Relaxed structures: CsAu3S2

In CsAu3S2, every S atom was replaced by O or Se. Each began in the structure of CsAu3S2, and the atoms and the lattice relaxed within its symmetry.

CsAu3S2 (P-3m1), relaxed in PBEsol (VASP):
{"group": "P-3m1", "cell": {"a": 6.111, "c": 5.293}, "sites": [["Au", "3e", 0, 0.5, 0], ["Cs", "1b", 0, 0, 0.5], ["S", "2d", "1/3", "2/3", 0.7154]]}

CsAu3Se2 (P-3m1), held on the lattice of CsAu3S2, relaxed in PBEsol (VASP):
{"group": "P-3m1", "cell": {"a": 6.112, "c": 5.291}, "sites": [["Au", "3e", 0, 0.5, 0], ["Cs", "1b", 0, 0, 0.5], ["Se", "2d", "1/3", "2/3", 0.6792]]}
